LaPdCdCu (F-43m)

LaPdCdCu was built from EuPdCdZn (F-43m; itself made from EuAg2Cd by substitution) by replacing Zn by Cu, then replacing Eu by La.

Method
PBEsol: plane-wave DFT (VASP), gave the structure
SevenNet-0: machine-learned potential, relaxed for itself

Computing times, on virtual CPUs of a shared server
Method | k-points | One run
PBEsol (VASP) | 10×10×10 | 62 s on 1 CPU
SevenNet-0 | n/a | under 1 s on 1 CPU
One run is the wall time to compute the 4-atom cell from scratch, at fixed geometry with those k-points, plus any analysis of its bands, orbitals and charges, which differs between methods.

A machine-learned potential finds that this structure, once disturbed, distorts and gains at least 54 meV per atom. The density of states is a broadened average over interpolated bands, and can be 20% or more from the value at the Fermi level itself. The Fermi velocity is from interpolated bands, which at times puts it 10 to 20% too low.

Structure
The crystal is cubic (F-43m). Its primitive cell in extended XYZ format, in Å:
4
Lattice="0 3.427 3.427 3.427 0 3.427 3.427 3.427 0" pbc="T T T"
Cu 1.714 1.714 1.714
Pd 5.141 5.141 5.141
Cd 3.427 3.427 3.427
La 0 0 0

Properties
Property | PBEsol | SevenNet-0
Formation energy (eV/atom) | −0.349 | −0.445
Volume per atom (Å³) | 20.12 | 21.22
Density of states at E_F (states/eV per atom) | 0.53 | n/a
Mean Fermi velocity (10⁵ m/s) | 5.5 | n/a

It has no band gap in PBEsol.

Stability
At 0 K, SevenNet-0 finds it unstable against strain.